Relaxed structures: La7In

In La7In, every In atom was replaced by Al, Zn or Tl. Each began in the structure of La7In, and the atoms and the lattice relaxed within its symmetry.

La7In (Fm-3m), relaxed in PBEsol (Quantum ESPRESSO):
{"group": "Fm-3m", "cell": {"a": 10.065}, "sites": [["In", "4b", 0, 0, 0.5], ["La", "4a", 0, 0, 0], ["La", "24d", 0, 0.25, 0.25]]}

La7In (Fm-3m), relaxed in mBEEF (VASP):
{"group": "Fm-3m", "cell": {"a": 10.201}, "sites": [["In", "4b", 0, 0, 0.5], ["La", "4a", 0, 0, 0], ["La", "24d", 0, 0.25, 0.25]]}

La7Al (Fm-3m), relaxed in PBEsol (Quantum ESPRESSO):
{"group": "Fm-3m", "cell": {"a": 9.982}, "sites": [["Al", "4b", 0, 0, 0.5], ["La", "4a", 0, 0, 0], ["La", "24d", 0, 0.25, 0.25]]}

La7Al (Fm-3m), relaxed in mBEEF (VASP):
{"group": "Fm-3m", "cell": {"a": 10.096}, "sites": [["Al", "4b", 0, 0, 0.5], ["La", "4a", 0, 0, 0], ["La", "24d", 0, 0.25, 0.25]]}

La7Zn (Fm-3m), unstable to distortion according to a learned potential, relaxed in PBEsol (Quantum ESPRESSO):
{"group": "Fm-3m", "cell": {"a": 9.966}, "sites": [["La", "4a", 0, 0, 0], ["La", "24d", 0, 0.25, 0.25], ["Zn", "4b", 0, 0, 0.5]]}

La7Zn (Fm-3m), unstable to distortion according to a learned potential, relaxed in mBEEF (VASP):
{"group": "Fm-3m", "cell": {"a": 10.098}, "sites": [["La", "4a", 0, 0, 0], ["La", "24d", 0, 0.25, 0.25], ["Zn", "4b", 0, 0, 0.5]]}

La7Tl (Fm-3m), relaxed in PBEsol (Quantum ESPRESSO):
{"group": "Fm-3m", "cell": {"a": 10.072}, "sites": [["La", "4a", 0, 0, 0], ["La", "24d", 0, 0.25, 0.25], ["Tl", "4b", 0, 0, 0.5]]}

La7Tl (Fm-3m), relaxed in mBEEF (VASP):
{"group": "Fm-3m", "cell": {"a": 10.207}, "sites": [["La", "4a", 0, 0, 0], ["La", "24d", 0, 0.25, 0.25], ["Tl", "4b", 0, 0, 0.5]]}

La7Al (Fm-3m), held on the lattice of La7In, relaxed in r2SCAN (our DFT code):
{"group": "Fm-3m", "cell": {"a": 10.298}, "sites": [["Al", "4b", 0, 0, 0.5], ["La", "4a", 0, 0, 0], ["La", "24d", 0, 0.25, 0.25]]}

La7Al (Fm-3m), held on the lattice of La7In, relaxed in PBEsol (Quantum ESPRESSO):
{"group": "Fm-3m", "cell": {"a": 10.065}, "sites": [["Al", "4b", 0, 0, 0.5], ["La", "4a", 0, 0, 0], ["La", "24d", 0, 0.25, 0.25]]}

La7Al (Fm-3m), held on the lattice of La7In, relaxed in mBEEF (VASP):
{"group": "Fm-3m", "cell": {"a": 10.201}, "sites": [["Al", "4b", 0, 0, 0.5], ["La", "4a", 0, 0, 0], ["La", "24d", 0, 0.25, 0.25]]}
